Pb2Sb2O5 (P-3m1)

Pb2Sb2O5 was modelled from Ge2Sb2O5 (P-3m1; itself made from Ge2Sb2Te5 by substitution) by replacing Ge by Pb.

How was it computed?
Structure relaxed by rVV10 in a DFT program. Also run on that structure: the hybrid HSEsol. Relaxed separately: r2SCAN+rVV10.

Computing times, on virtual CPUs of a shared Intel Xeon (Granite Rapids) server
Method | k-points | One run
rVV10 | 10×10×3 | 69 s on 1 CPU
r2SCAN+rVV10 | 10×10×3 | 45 s on 1 CPU
HSEsol | 6×6×2 | 4.3 min on 1 CPU
One run is the wall time to compute the 9-atom cell from scratch, at fixed geometry with those k-points, plus any analysis of its bands, orbitals and charges, which differs between methods.

A machine-learned potential finds that this structure, once disturbed, distorts and gains at least 237 meV per atom. Spin-orbit coupling is left out of the properties listed below, though the crystal holds Pb. The geometry comes from the rVV10 functional, which tends to make lattice constants too large, by up to about 3%.

Where are the atoms?
The crystal is trigonal (P-3m1). Its primitive cell in JSON:
{"lattice_angstrom": [[3.6304, 0.0, 0.0], [-1.8152, 3.144, 0.0], [0.0, 0.0, 13.505]], "species": ["O", "O", "O", "O", "O", "Pb", "Pb", "Sb", "Sb"], "fractional": [[0.0, 0.0, 0.0], [0.6667, 0.3333, 0.7694], [0.3333, 0.6667, 0.2306], [0.3333, 0.6667, 0.5927], [0.6667, 0.3333, 0.4073], [0.3333, 0.6667, 0.8832], [0.6667, 0.3333, 0.1168], [0.0, 0.0, 0.652], [0.0, 0.0, 0.348]]}

Sb has 6 O at 2.24 to 2.63 Å; Pb has 6 O at 2.60 to 2.62 Å.

What does the calculation predict?
Method | Band gap (eV) | Formation energy (eV/atom) | Volume per atom (Å³)
rVV10 | 0.07 | −1.050 | 17.13
HSEsol | 0.52 | n/a | n/a
r2SCAN+rVV10 | 0.03 | −0.932 | 16.30